Relaxed structures: InGa4P3As2

Films of InGa4P3As2 with (010) faces were cut to different thicknesses. Each has the bulk's composition, and bare surfaces. Indices refer to the conventional cell of the ordered crystal (Cm). The in-plane lattice was held at the bulk's, and all atoms relaxed.

The (010) surface of InGa4P3As2 (Cm), 4.0 Å film, relaxed in PBEsol (VASP):
20
Lattice="11.9159 -0.0001 0 -2.6601 9.3536 0 0 0 14.9785" pbc="T T F"
As 8.236 1.292 6.037
As 4.099 6.932 6.231
P 9.39 5.005 6.278
P -1.121 8.947 6.313
P 2.875 3.191 6.503
Ga 9.734 2.868 7.129
Ga 5.79 8.463 7.085
Ga 3.086 1.01 7.302
Ga 4.413 4.764 7.286
In -0.888 6.632 7.263
Ga 11.701 0.087 7.692
In 6.4 1.956 7.715
Ga 7.714 5.687 7.676
Ga 2.446 7.545 7.85
Ga 1.162 3.786 7.893
P 7.503 7.868 8.475
P 4.762 0.329 8.7
As -0.529 2.255 8.747
P 6.167 4.27 8.665
As 0.948 5.969 8.942

The (010) surface of InGa4P3As2 (Cm), 5.9 Å film, relaxed in PBEsol (VASP):
30
Lattice="11.9159 -0.0001 0 -2.6601 9.3536 0 0 0 16.957" pbc="T T F"
As 8.033 1.325 6.104
As 3.991 7.023 6.249
P 9.057 5.086 6.327
P -1.406 9.076 6.328
P 2.711 3.241 6.353
Ga 9.702 2.915 6.84
In -0.94 6.645 6.765
Ga 3.092 1.016 6.915
Ga 4.427 4.72 6.902
Ga 5.871 8.437 6.877
P 4.729 0.326 8.478
In 6.842 1.768 8.478
As -0.485 2.326 8.478
Ga 1.657 3.606 8.478
P 6.098 4.222 8.478
Ga 8.094 5.539 8.478
As 0.943 5.966 8.478
Ga 2.922 7.426 8.478
P 7.513 7.871 8.478
Ga -2.459 9.301 8.478
Ga 3.092 1.016 10.042
Ga 9.702 2.915 10.117
Ga 4.427 4.72 10.055
Ga 5.871 8.437 10.08
In -0.94 6.645 10.192
P 2.711 3.241 10.604
P 9.057 5.086 10.63
P -1.406 9.076 10.629
As 3.991 7.023 10.708
As 8.033 1.325 10.852

The (010) surface of InGa4P3As2 (Cm), 7.9 Å film, relaxed in PBEsol (VASP):
40
Lattice="11.9159 -0.0001 0 -2.6601 9.3536 0 0 0 18.9355" pbc="T T F"
As 8.071 1.31 6.062
As 3.998 7.028 6.224
P 9.038 5.074 6.337
P -1.433 9.077 6.306
P 2.728 3.252 6.361
Ga 9.665 2.917 6.928
In -1.007 6.665 6.866
Ga 3.015 1.035 7.01
Ga 4.381 4.763 7.029
Ga 5.822 8.448 6.977
In 6.721 1.824 8.281
Ga 2.802 7.494 8.335
Ga 1.565 3.638 8.375
Ga 8.017 5.557 8.413
Ga -2.563 9.311 8.371
P 4.648 0.365 8.52
As -0.528 2.337 8.53
As 0.889 5.984 8.483
P 7.451 7.875 8.548
P 6.033 4.259 8.579
P 2.823 3.198 10.388
P 9.276 5.041 10.416
As 4.1 7.014 10.406
P -1.255 8.936 10.356
Ga 3.389 0.88 10.522
As 8.177 1.307 10.452
Ga 10.09 2.817 10.601
Ga 4.725 4.634 10.565
Ga 6.193 8.315 10.56
In -0.567 6.501 10.655
Ga 11.669 0.086 11.906
Ga 7.643 5.712 11.925
Ga 1.194 3.771 11.958
Ga 2.377 7.594 12.007
In 6.281 1.988 12.069
P 4.41 0.398 12.598
P 5.855 4.401 12.63
P 7.356 7.929 12.575
As -0.63 2.351 12.711
As 0.783 5.987 12.874
